Relaxed structures: Cu2CdSiSe4

Shear strain was applied to Cu2CdSiSe4 between [100] and [001]. The strain is the decrease of the right angle between them, in hundredths of a radian. Only the atoms relaxed in the strained cells.

Cu2CdSiSe4 (Pmn21), +2.25% shear strain between [100] and [001], relaxed in HSE06:
{"group": "Pc", "cell": {"a": 6.598, "b": 6.865, "c": 10.289, "beta": 128.59}, "sites": [["Cd", "2a", 0.9911, 0.3495, 0.4977], ["Cu", "2a", 0.2503, 0.1762, 0.2519], ["Cu", "2a", 0.7482, 0.1772, 0.7468], ["Se", "2a", 0.1429, 0.1603, 0.7738], ["Se", "2a", 0.3984, 0.3576, 0.5012], ["Se", "2a", 0.5948, 0.1584, 0.2278], ["Se", "2a", 0.8406, 0.2954, 0.001], ["Si", "2a", 0.4925, 0.3219, 0.9998]]}

Cu2CdSiSe4 (Pmn21), +2.25% shear strain between [100] and [001], relaxed in PBEsol:
{"group": "Pc", "cell": {"a": 6.519, "b": 6.754, "c": 10.176, "beta": 128.53}, "sites": [["Cd", "2a", 0.9928, 0.3497, 0.4981], ["Cu", "2a", 0.2497, 0.175, 0.2513], ["Cu", "2a", 0.7481, 0.1754, 0.7467], ["Se", "2a", 0.136, 0.1562, 0.7714], ["Se", "2a", 0.4003, 0.3481, 0.5011], ["Se", "2a", 0.5936, 0.1548, 0.2307], ["Se", "2a", 0.8463, 0.2905, 0.0008], ["Si", "2a", 0.4921, 0.3227, 0.9999]]}

Cu2CdSiSe4 (Pmn21), +2.25% shear strain between [100] and [001], relaxed in r2SCAN:
{"group": "Pc", "cell": {"a": 6.569, "b": 6.809, "c": 10.251, "beta": 128.55}, "sites": [["Cd", "2a", 0.9927, 0.3485, 0.498], ["Cu", "2a", 0.2495, 0.1753, 0.2513], ["Cu", "2a", 0.7483, 0.1758, 0.7469], ["Se", "2a", 0.1391, 0.1579, 0.7733], ["Se", "2a", 0.4008, 0.3526, 0.5012], ["Se", "2a", 0.5927, 0.1564, 0.2287], ["Se", "2a", 0.8431, 0.2924, 0.0008], ["Si", "2a", 0.4926, 0.3218, 0.9999]]}

Cu2CdSiSe4 (Pmn21), +4.5% shear strain between [100] and [001], relaxed in HSE06:
{"group": "Pc", "cell": {"a": 6.599, "b": 6.865, "c": 10.174, "beta": 127.81}, "sites": [["Cd", "2a", 0.9896, 0.349, 0.4961], ["Cu", "2a", 0.2478, 0.1762, 0.2509], ["Cu", "2a", 0.7483, 0.1776, 0.7454], ["Se", "2a", 0.1449, 0.1606, 0.775], ["Se", "2a", 0.3992, 0.358, 0.5022], ["Se", "2a", 0.5951, 0.1575, 0.229], ["Se", "2a", 0.8413, 0.2959, 0.0015], ["Si", "2a", 0.4926, 0.3216, 0.9998]]}

Cu2CdSiSe4 (Pmn21), +4.5% shear strain between [100] and [001], relaxed in PBEsol:
{"group": "Pc", "cell": {"a": 6.52, "b": 6.754, "c": 10.063, "beta": 127.76}, "sites": [["Cd", "2a", 0.9906, 0.3491, 0.496], ["Cu", "2a", 0.2474, 0.1751, 0.2506], ["Cu", "2a", 0.7486, 0.1759, 0.7457], ["Se", "2a", 0.1378, 0.1565, 0.7724], ["Se", "2a", 0.4013, 0.3485, 0.5023], ["Se", "2a", 0.5935, 0.1536, 0.2315], ["Se", "2a", 0.8474, 0.291, 0.0017], ["Si", "2a", 0.4922, 0.3225, 0.9998]]}

Cu2CdSiSe4 (Pmn21), +4.5% shear strain between [100] and [001], relaxed in r2SCAN:
{"group": "Pc", "cell": {"a": 6.57, "b": 6.809, "c": 10.137, "beta": 127.77}, "sites": [["Cd", "2a", 0.9908, 0.3479, 0.4961], ["Cu", "2a", 0.2471, 0.1754, 0.2505], ["Cu", "2a", 0.7486, 0.1763, 0.7456], ["Se", "2a", 0.1412, 0.1582, 0.7745], ["Se", "2a", 0.4018, 0.353, 0.5023], ["Se", "2a", 0.5927, 0.1555, 0.2297], ["Se", "2a", 0.844, 0.2929, 0.0015], ["Si", "2a", 0.4927, 0.3216, 0.9999]]}

Cu2CdSiSe4 (Pmn21), +6.75% shear strain between [100] and [001], relaxed in HSE06:
{"group": "Pc", "cell": {"a": 6.601, "b": 6.865, "c": 10.059, "beta": 127.03}, "sites": [["Cd", "2a", 0.9885, 0.3482, 0.4951], ["Cu", "2a", 0.2452, 0.1767, 0.2497], ["Cu", "2a", 0.7481, 0.1777, 0.7437], ["Se", "2a", 0.1472, 0.1602, 0.7766], ["Se", "2a", 0.3998, 0.3585, 0.503], ["Se", "2a", 0.5956, 0.1568, 0.2303], ["Se", "2a", 0.8416, 0.2965, 0.0016], ["Si", "2a", 0.4928, 0.3213, 0.9999]]}

Cu2CdSiSe4 (Pmn21), +6.75% shear strain between [100] and [001], relaxed in PBEsol:
{"group": "Pc", "cell": {"a": 6.522, "b": 6.754, "c": 9.949, "beta": 126.98}, "sites": [["Cd", "2a", 0.9885, 0.348, 0.4939], ["Cu", "2a", 0.2452, 0.1754, 0.25], ["Cu", "2a", 0.7489, 0.1766, 0.7445], ["Se", "2a", 0.1397, 0.1567, 0.7735], ["Se", "2a", 0.4023, 0.3492, 0.5036], ["Se", "2a", 0.5934, 0.1523, 0.2324], ["Se", "2a", 0.8485, 0.2918, 0.0026], ["Si", "2a", 0.4923, 0.3221, 0.9996]]}

Cu2CdSiSe4 (Pmn21), +6.75% shear strain between [100] and [001], relaxed in r2SCAN:
{"group": "Pc", "cell": {"a": 6.572, "b": 6.809, "c": 10.023, "beta": 127.0}, "sites": [["Cd", "2a", 0.9885, 0.347, 0.4937], ["Cu", "2a", 0.2449, 0.1754, 0.25], ["Cu", "2a", 0.7491, 0.1771, 0.7446], ["Se", "2a", 0.143, 0.1586, 0.7754], ["Se", "2a", 0.4028, 0.3536, 0.5036], ["Se", "2a", 0.5925, 0.154, 0.2304], ["Se", "2a", 0.8452, 0.2937, 0.0025], ["Si", "2a", 0.4927, 0.3212, 0.9997]]}
